Relaxed structures: Cu2Ni2TeO6

In Cu2Ni2TeO6, every Ni atom was replaced by Mn, Fe or Co. Each began in the structure of Cu2Ni2TeO6, and the atoms and the lattice relaxed within its symmetry.

Cu2Ni2TeO6 (C2/m), spin-polarized, unstable to distortion according to a learned potential, relaxed in r2SCAN:
{"group": "C2/m", "cell": {"a": 5.36, "b": 8.832, "c": 5.524, "beta": 110.31}, "sites": [["Cu", "4g", 0, 0.3131, 0], ["Ni", "4h", 0, 0.3364, 0.5], ["O", "4i", 0.1136, 0.5, 0.2788], ["O", "8j", 0.0942, 0.163, 0.3003], ["Te", "2c", 0, 0, 0.5]]}

Cu2Ni2TeO6 (C2/m), spin-polarized, unstable to distortion according to a learned potential, relaxed in HSE06:
{"group": "C2/m", "cell": {"a": 5.326, "b": 8.829, "c": 5.688, "beta": 111.0}, "sites": [["Cu", "4g", 0, 0.3064, 0], ["Ni", "4h", 0, 0.3364, 0.5], ["O", "4i", 0.1191, 0.5, 0.2915], ["O", "8j", 0.0881, 0.1593, 0.3089], ["Te", "2c", 0, 0, 0.5]]}

Cu2Mn2TeO6 (C2/m), spin-polarized, not the ground state, unstable to distortion according to a learned potential, relaxed in PBEsol:
{"group": "C2/m", "cell": {"a": 5.772, "b": 9.169, "c": 5.878, "beta": 104.19}, "sites": [["Cu", "4g", 0, 0.1946, 0], ["Mn", "4h", 0, 0.3413, 0.5], ["O", "4i", 0.1178, 0.5, 0.3485], ["O", "8j", 0.1007, 0.1887, 0.3158], ["Te", "2c", 0, 0, 0.5]]}

Cu2Mn2TeO6 (C2/m), spin-polarized, not the ground state, unstable to distortion according to a learned potential, relaxed in HSE06:
{"group": "C2/m", "cell": {"a": 5.831, "b": 9.135, "c": 5.993, "beta": 105.0}, "sites": [["Cu", "4g", 0, 0.1928, 0], ["Mn", "4h", 0, 0.3404, 0.5], ["O", "4i", 0.1178, 0.5, 0.3546], ["O", "8j", 0.0919, 0.1869, 0.3169], ["Te", "2c", 0, 0, 0.5]]}

Cu2Fe2TeO6 (C2/m), spin-polarized, unstable to distortion according to a learned potential, relaxed in PBEsol:
{"group": "C2/m", "cell": {"a": 5.569, "b": 8.767, "c": 5.541, "beta": 110.95}, "sites": [["Cu", "4g", 0, 0.3147, 0], ["Fe", "4h", 0, 0.3486, 0.5], ["O", "4i", 0.0992, 0.5, 0.2582], ["O", "8j", 0.1177, 0.1708, 0.2943], ["Te", "2c", 0, 0, 0.5]]}

Cu2Fe2TeO6 (C2/m), spin-polarized, unstable to distortion according to a learned potential, relaxed in HSE06:
{"group": "C2/m", "cell": {"a": 5.47, "b": 9.143, "c": 5.583, "beta": 111.65}, "sites": [["Cu", "4g", 0, 0.3098, 0], ["Fe", "4h", 0, 0.336, 0.5], ["O", "4i", 0.1311, 0.5, 0.2794], ["O", "8j", 0.0914, 0.1539, 0.309], ["Te", "2c", 0, 0, 0.5]]}

Cu2Co2TeO6 (C2/m), spin-polarized, unstable to distortion according to a learned potential, relaxed in r2SCAN:
{"group": "C2/m", "cell": {"a": 5.587, "b": 8.554, "c": 5.536, "beta": 110.85}, "sites": [["Co", "4h", 0, 0.3558, 0.5], ["Cu", "4g", 0, 0.3085, 0], ["O", "4i", 0.1286, 0.5, 0.2662], ["O", "8j", 0.0956, 0.1635, 0.3043], ["Te", "2c", 0, 0, 0.5]]}

Cu2Co2TeO6 (C2/m), spin-polarized, unstable to distortion according to a learned potential, relaxed in PBEsol:
{"group": "C2/m", "cell": {"a": 5.553, "b": 8.62, "c": 5.361, "beta": 108.02}, "sites": [["Co", "4h", 0, 0.3513, 0.5], ["Cu", "4g", 0, 0.313, 0], ["O", "4i", 0.1253, 0.5, 0.261], ["O", "8j", 0.1153, 0.1672, 0.2993], ["Te", "2c", 0, 0, 0.5]]}
